Relaxed structures: HgZnS2

The outermost plane of S on both faces of a (100) film of HgZnS2 was replaced by Se or Te. The film has 20 atoms in its cell. They relaxed, at the in-plane lattice that an earlier step gave it.

A (100) film of HgZnS2, about 10 Å thick (on the ordered crystal's own axes), relaxed in PBEsol:
20
Lattice="7.958 0 0 0 5.6184 0 0 0 20.8725" pbc="T T F"
S 6.802 1.213 6.205
S 3.172 1.489 6.491
Hg 1.042 0.355 6.84
Zn 4.956 0.237 7.047
Hg 6.898 2.65 8.284
S 1.1 3.967 8.396
Zn 3.042 2.693 8.46
S 4.865 4.177 8.547
S 6.854 1.214 10.436
S 3.101 1.407 10.436
Hg 1.044 5.479 10.436
Zn 4.929 5.546 10.436
S 4.865 4.177 12.326
Zn 3.042 2.693 12.413
S 1.1 3.967 12.476
Hg 6.898 2.65 12.588
Zn 4.956 0.237 13.826
Hg 1.042 0.355 14.033
S 3.172 1.489 14.382
S 6.802 1.213 14.667

A (100) film of HgZnS2, about 10 Å thick (on the ordered crystal's own axes), relaxed in r2SCAN:
20
Lattice="7.958 0 0 0 5.6184 0 0 0 20.8725" pbc="T T F"
S 6.794 1.202 6.133
S 3.185 1.504 6.449
Hg 1.05 0.356 6.761
Zn 4.954 0.221 6.989
Hg 6.898 2.636 8.233
Zn 3.044 2.693 8.442
S 1.102 3.972 8.364
S 4.864 4.191 8.528
S 6.848 1.231 10.436
S 3.097 1.415 10.436
Hg 1.028 5.461 10.436
Zn 4.928 5.551 10.436
S 4.864 4.191 12.345
Zn 3.044 2.693 12.431
S 1.102 3.972 12.509
Hg 6.898 2.636 12.639
Zn 4.954 0.221 13.884
Hg 1.05 0.356 14.111
S 3.185 1.504 14.423
S 6.794 1.202 14.739

A (100) film of HgZnS2, about 10 Å thick (on the ordered crystal's own axes), with Se for the outermost S, relaxed in PBEsol:
20
Lattice="7.958 0 0 0 5.6184 0 0 0 21.4626" pbc="T T F"
Se 6.81 1.247 6.317
S 3.161 1.513 6.784
Hg 1.072 0.285 7.138
Zn 4.917 0.229 7.325
Hg 6.894 2.627 8.546
S 1.098 3.959 8.72
Zn 3.05 2.7 8.759
S 4.871 4.186 8.842
S 6.85 1.24 10.731
S 3.108 1.413 10.731
Hg 1.039 5.512 10.731
Zn 4.935 5.552 10.731
S 4.871 4.186 12.62
Zn 3.05 2.7 12.704
S 1.098 3.959 12.743
Hg 6.894 2.627 12.917
Zn 4.917 0.229 14.138
Hg 1.072 0.285 14.325
S 3.161 1.513 14.679
Se 6.81 1.247 15.146

A (100) film of HgZnS2, about 10 Å thick (on the ordered crystal's own axes), with Se for the outermost S, relaxed in r2SCAN:
20
Lattice="7.958 0 0 0 5.6184 0 0 0 21.4626" pbc="T T F"
Se 6.81 1.231 6.241
S 3.166 1.528 6.744
Hg 1.079 0.267 7.073
Zn 4.914 0.219 7.262
Hg 6.89 2.611 8.481
Zn 3.055 2.701 8.741
S 1.099 3.96 8.7
S 4.873 4.206 8.818
S 6.84 1.267 10.731
S 3.11 1.422 10.731
Hg 1.019 5.516 10.731
Zn 4.94 5.555 10.731
S 4.873 4.206 12.644
Zn 3.055 2.701 12.721
S 1.099 3.96 12.763
Hg 6.89 2.611 12.982
Zn 4.914 0.219 14.201
Hg 1.079 0.267 14.39
S 3.166 1.528 14.718
Se 6.81 1.231 15.222

A (100) film of HgZnS2, about 10 Å thick (on the ordered crystal's own axes), with Te for the outermost S, relaxed in PBEsol:
20
Lattice="7.958 0 0 0 5.6184 0 0 0 21.4626" pbc="T T F"
Te 6.828 1.279 6.066
S 3.146 1.541 6.793
Hg 1.108 0.201 7.125
Zn 4.864 0.208 7.301
Hg 6.894 2.608 8.489
Zn 3.059 2.707 8.776
S 1.101 3.954 8.757
S 4.88 4.196 8.846
S 6.841 1.286 10.731
S 3.115 1.412 10.731
Hg 1.018 5.559 10.731
Zn 4.948 5.563 10.731
S 4.88 4.196 12.616
Zn 3.059 2.707 12.687
S 1.101 3.954 12.706
Hg 6.894 2.608 12.973
Zn 4.864 0.208 14.161
Hg 1.108 0.201 14.338
S 3.146 1.541 14.669
Te 6.828 1.279 15.397

A (100) film of HgZnS2, about 10 Å thick (on the ordered crystal's own axes), with Te for the outermost S, relaxed in r2SCAN:
20
Lattice="7.958 0 0 0 5.6184 0 0 0 21.4626" pbc="T T F"
Te 6.833 1.259 5.978
S 3.143 1.555 6.759
Hg 1.109 0.171 7.067
Zn 4.859 0.203 7.238
Hg 6.893 2.591 8.413
S 1.101 3.954 8.746
Zn 3.066 2.71 8.76
S 4.886 4.217 8.819
S 6.828 1.322 10.731
S 3.121 1.42 10.731
Hg 0.992 5.58 10.731
Zn 4.958 5.564 10.731
S 4.886 4.217 12.643
Zn 3.066 2.71 12.702
S 1.101 3.954 12.716
Hg 6.893 2.591 13.049
Zn 4.859 0.203 14.225
Hg 1.109 0.171 14.396
S 3.143 1.555 14.703
Te 6.833 1.259 15.485
